Relaxed structures: AuAgF6

In AuAgF6, every F atom was replaced by Cl or Br. Each began in the structure of AuAgF6, and the atoms and the lattice relaxed within its symmetry.

AuAgF6 (P312), relaxed in LDA (Quantum ESPRESSO):
{"group": "P312", "cell": {"a": 4.959, "c": 5.072}, "sites": [["Ag", "1a", 0, 0, 0], ["Au", "1d", "1/3", "2/3", 0.5], ["F", "6l", 0.0198, 0.3489, 0.2663]]}

AuAgF6 (P312), relaxed in r2SCAN-L (VASP):
{"group": "P312", "cell": {"a": 5.079, "c": 5.186}, "sites": [["Ag", "1a", 0, 0, 0], ["Au", "1d", "1/3", "2/3", 0.5], ["F", "6l", 0.0223, 0.3531, 0.2697]]}

AuAgF6 (P312), relaxed in r2SCAN+SOC (our DFT code):
{"group": "P312", "cell": {"a": 5.14, "c": 5.147}, "sites": [["Ag", "1a", 0, 0, 0], ["Au", "1d", "1/3", "2/3", 0.5], ["F", "6l", 0.0308, 0.3603, 0.2745]]}

AuAgCl6 (P312), relaxed in LDA (Quantum ESPRESSO):
{"group": "P312", "cell": {"a": 5.899, "c": 5.693}, "sites": [["Ag", "1a", 0, 0, 0], ["Au", "1d", "1/3", "2/3", 0.5], ["Cl", "6l", 0.0002, 0.3449, 0.2605]]}

AuAgCl6 (P312), relaxed in r2SCAN-L (VASP):
{"group": "P312", "cell": {"a": 6.1, "c": 5.843}, "sites": [["Ag", "1a", 0, 0, 0], ["Au", "1d", "1/3", "2/3", 0.5], ["Cl", "6l", 0.008, 0.3503, 0.2638]]}

AuAgCl6 (P312), relaxed in r2SCAN+SOC (our DFT code):
{"group": "P312", "cell": {"a": 6.128, "c": 5.838}, "sites": [["Ag", "1a", 0, 0, 0], ["Au", "1d", "1/3", "2/3", 0.5], ["Cl", "6l", 0.0138, 0.3526, 0.2656]]}

AuAgBr6 (P312), unstable to distortion according to a learned potential, relaxed in LDA (Quantum ESPRESSO):
{"group": "P312", "cell": {"a": 6.166, "c": 6.076}, "sites": [["Ag", "1a", 0, 0, 0], ["Au", "1d", "1/3", "2/3", 0.5], ["Br", "6l", 0.3531, 0.0124, 0.2581]]}

AuAgBr6 (P312), unstable to distortion according to a learned potential, relaxed in r2SCAN-L (VASP):
{"group": "P312", "cell": {"a": 6.435, "c": 6.232}, "sites": [["Ag", "1a", 0, 0, 0], ["Au", "1d", "1/3", "2/3", 0.5], ["Br", "6l", 0.0001, 0.3462, 0.2617]]}

AuAgBr6 (P312), unstable to distortion according to a learned potential, relaxed in r2SCAN+SOC (our DFT code):
{"group": "P312", "cell": {"a": 6.453, "c": 6.198}, "sites": [["Ag", "1a", 0, 0, 0], ["Au", "1d", "1/3", "2/3", 0.5], ["Br", "6l", 0.0059, 0.3482, 0.2633]]}
